Orthorhombic MgLaNdCoCd from first principles

MgLaNdCoCd was built from MgLa2CoAg (P4/mmm) by replacing Ag by Cd, then making a 1 + 1 superlattice of La and Nd (100) planes.

How was it computed?
PBEsol: plane-wave DFT (VASP), gave the structure
HSE06: hybrid DFT (VASP), at the PBEsol geometry
PET-OMat-S: machine-learned potential, relaxed for itself

Computing times, on virtual CPUs of a shared Intel Xeon server
Method | k-points | One run
PBEsol (VASP) | 7×7×7 | 2.2 min on 8 CPUs
HSE06 (VASP) | 6×6×6 | 78 min on 16 CPUs
PET-OMat-S | n/a | under 1 s on 1 CPU
One run is the wall time to compute the 5-atom cell from scratch, at fixed geometry with those k-points, plus any analysis of its bands, orbitals and charges, which differs between methods. HSE06 (VASP) takes its exact exchange from every second k-point along each axis.

A machine-learned potential finds that this structure, once disturbed, distorts and gains at least 17 meV per atom. PBEsol: Without U the 4f levels lie too near the Fermi level. HSE06: An open 4f shell can settle in one of several states. HSE06 tends to make a metal's bands too wide and its moments too large, so a GGA is often nearer to measurement. The spins were started parallel, and another order may lie lower.

Where are the atoms?
{"space_group": "Pmmm (No. 47)", "abc_angstrom": [4.967, 5.043, 5.13], "angles": [90, 90, 90], "sites": [["Mg", "1a", 0, 0, 0], ["Co", "1e", 0, 0.5, 0], ["Cd", "1d", 0.5, 0, 0.5], ["Nd", "1f", 0.5, 0.5, 0], ["La", "1g", 0, 0.5, 0.5]]}

What is known of its stability?
At 0 K, PET-OMat-S finds a vibration that is very soft or unstable.

What does the calculation predict?
Method | Formation energy (eV/atom) | Spin moment per atom (μB) | Volume per atom (Å³) | Bulk modulus (GPa)
PBEsol | −0.136 | 0.70 | 25.70 | n/a
HSE06 | n/a | 0.60 | n/a | n/a
PET-OMat-S | −0.123 | n/a | 27.75 | 41

It has no band gap in PBEsol, and the states at the Fermi level are mainly Nd f. It has none in HSE06 either.